Relaxed structures: Ni4GeSi3

The amount of Fe in Ni4GeSi3 was varied, by putting it in place of one Ni atom (next to 1 Ge, 6 Ni and 6 Si) in cells of 32, 16 and 8 atoms. In each cell the atoms and the lattice relaxed.

Ni4GeSi3 (R3), relaxed in r2SCAN (VASP):
{"group": "R3", "cell": {"a": 6.361, "c": 7.903}, "sites": [["Ge", "3a", 0, 0, 0.6519], ["Ni", "3a", 0, 0, 0.3477], ["Ni", "9b", 0.0961, 0.6902, 0.5521], ["Si", "9b", 0.0398, 0.2661, 0.1147]]}

Fe substituting for Ni (next to 1 Ge, 6 Ni and 6 Si) in Ni4GeSi3 (R3), 6.25% Fe, relaxed in r2SCAN (VASP):
{"group": "R3", "cell": {"a": 12.701, "c": 7.867}, "sites": [["Fe", "3a", 0, 0, 0.646], ["Ge", "3a", 0, 0, 0.3463], ["Ge", "9b", 0.167, 0.8311, 0.6824], ["Ni", "9b", 0.0005, 0.5009, 0.6536], ["Ni", "9b", 0.0468, 0.7026, 0.4491], ["Ni", "9b", 0.0473, 0.204, 0.4481], ["Ni", "9b", 0.1285, 0.0113, 0.1122], ["Ni", "9b", 0.1494, 0.4488, 0.4506], ["Si", "9b", 0.0189, 0.8884, 0.8783], ["Si", "9b", 0.0212, 0.3881, 0.8853], ["Si", "9b", 0.034, 0.8143, 0.2197], ["Si", "9b", 0.1879, 0.7182, 0.2234]]}

Fe substituting for Ni (next to 1 Ge, 6 Ni and 6 Si) in Ni4GeSi3 (R3), 6.25% Fe, relaxed in PBEsol (VASP):
{"group": "R3", "cell": {"a": 12.704, "c": 7.87}, "sites": [["Fe", "3a", 0, 0, 0.647], ["Ge", "3a", 0, 0, 0.3464], ["Ge", "9b", 0.167, 0.8312, 0.6818], ["Ni", "9b", 0.0007, 0.5011, 0.6543], ["Ni", "9b", 0.0467, 0.7024, 0.449], ["Ni", "9b", 0.0476, 0.2039, 0.4477], ["Ni", "9b", 0.1287, 0.0115, 0.1122], ["Ni", "9b", 0.1494, 0.4487, 0.4499], ["Si", "9b", 0.0192, 0.888, 0.8788], ["Si", "9b", 0.0214, 0.3877, 0.8853], ["Si", "9b", 0.0332, 0.814, 0.2199], ["Si", "9b", 0.1881, 0.7182, 0.2232]]}

Fe substituting for Ni (next to 1 Ge, 6 Ni and 6 Si) in Ni4GeSi3 (R3), 12.5% Fe, relaxed in r2SCAN (VASP):
{"group": "R3", "cell": {"a": 6.344, "c": 15.668}, "sites": [["Fe", "3a", 0, 0, 0.1766], ["Ge", "3a", 0, 0, 0.3261], ["Ge", "3a", 0, 0, 0.8257], ["Ni", "3a", 0, 0, 0.6719], ["Ni", "9b", 0.0152, 0.2555, 0.9435], ["Ni", "9b", 0.0349, 0.2656, 0.4413], ["Si", "9b", 0.104, 0.7107, 0.2218], ["Si", "9b", 0.1094, 0.7038, 0.7266]]}

Fe substituting for Ni (next to 1 Ge, 6 Ni and 6 Si) in Ni4GeSi3 (R3), 12.5% Fe, relaxed in PBEsol (VASP):
{"group": "R3", "cell": {"a": 6.345, "c": 15.668}, "sites": [["Fe", "3a", 0, 0, 0.1762], ["Ge", "3a", 0, 0, 0.3262], ["Ge", "3a", 0, 0, 0.8259], ["Ni", "3a", 0, 0, 0.6718], ["Ni", "9b", 0.0161, 0.2561, 0.9435], ["Ni", "9b", 0.0347, 0.2655, 0.4415], ["Si", "9b", 0.1037, 0.711, 0.222], ["Si", "9b", 0.1088, 0.7043, 0.7264]]}

Fe substituting for Ni (next to 1 Ge, 6 Ni and 6 Si) in Ni4GeSi3 (R3), 25% Fe, relaxed in r2SCAN (VASP):
{"group": "R3", "cell": {"a": 6.313, "c": 7.829}, "sites": [["Fe", "3a", 0, 0, 0.351], ["Ge", "3a", 0, 0, 0.6504], ["Ni", "9b", 0.1007, 0.6916, 0.5502], ["Si", "9b", 0.0436, 0.2676, 0.116]]}

Fe substituting for Ni (next to 1 Ge, 6 Ni and 6 Si) in Ni4GeSi3 (R3), 25% Fe, relaxed in PBEsol (VASP):
{"group": "R3", "cell": {"a": 6.317, "c": 7.824}, "sites": [["Fe", "3a", 0, 0, 0.3506], ["Ge", "3a", 0, 0, 0.6506], ["Ni", "9b", 0.1011, 0.6921, 0.5503], ["Si", "9b", 0.044, 0.2682, 0.116]]}

Fe substituting for Ni (next to 1 Ge, 6 Ni and 6 Si) in Ni4GeSi3 (R3), 25% Fe, relaxed in LDA (CP2K):
{"group": "R3", "cell": {"a": 6.254, "c": 7.741}, "sites": [["Fe", "3a", 0, 0, 0.3513], ["Ge", "3a", 0, 0, 0.6511], ["Ni", "9b", 0.1017, 0.6917, 0.5499], ["Si", "9b", 0.0453, 0.2688, 0.116]]}
